Computed properties of Sc3Zn4Si4 (Immm)

This crystal was derived from Sc3Cu4Si4 (Immm) by replacing Cu by Zn.

r2SCAN: meta-GGA DFT (VASP), gave the structure
PBEsol: plane-wave DFT (GPAW), relaxed for itself
PET-OMat-S: machine-learned potential, relaxed for itself
GAM: plane-wave DFT (VASP), relaxed for itself

Computing times, on virtual CPUs of a shared AMD EPYC server
Method | k-points | One run
r2SCAN (VASP) | 9×9×9 | not given
r2SCAN (GPAW) | 9×9×9 | 55 min on 8 CPUs
PBEsol (GPAW) | 9×9×9 | 16 min on 8 CPUs
GAM (VASP) | 9×9×9 | not given
PET-OMat-S | n/a | under 1 s on 1 CPU
One run is the wall time to compute the 11-atom cell from scratch, at fixed geometry with those k-points, plus any analysis of its bands, orbitals and charges, which differs between methods.

GAM is a nonseparable gradient functional of the Minnesota family, made for molecules, including those with transition metals. The density of states is a broadened average over interpolated bands, and can be 20% or more from the value at the Fermi level itself.

The crystal is orthorhombic (Immm). Its primitive cell in extended XYZ format, in Å:
11
Lattice="-3.9704 0 0 0 6.5496 0 1.9852 -3.2748 -6.8896" pbc="T T T"
Si -1.985 4.468 0
Si -1.985 2.082 0
Si -1.985 3.275 -3.879
Si 0 0 -3.01
Sc 0 0 0
Sc 0 3.275 -1.676
Sc -1.985 0 -5.214
Zn -1.985 5.291 -2.235
Zn 0 -2.017 -4.654
Zn -1.985 1.258 -2.235
Zn 0 2.017 -4.654

Method | Formation energy (eV/atom) | Volume per atom (Å³) | Bulk modulus (GPa) | Density of states within 0.4 eV of E_F (states/eV per atom)
r2SCAN | −0.414 | 16.29 | n/a | 0.43
PBEsol | −0.445 | 15.92 | n/a | 0.46
PET-OMat-S | −0.392 | 16.55 | 89 | n/a
GAM | n/a | 15.44 | n/a | 0.49

It has no band gap in r2SCAN.

At 0 K, PET-OMat-S finds no imaginary vibration in a supercell of 44 atoms.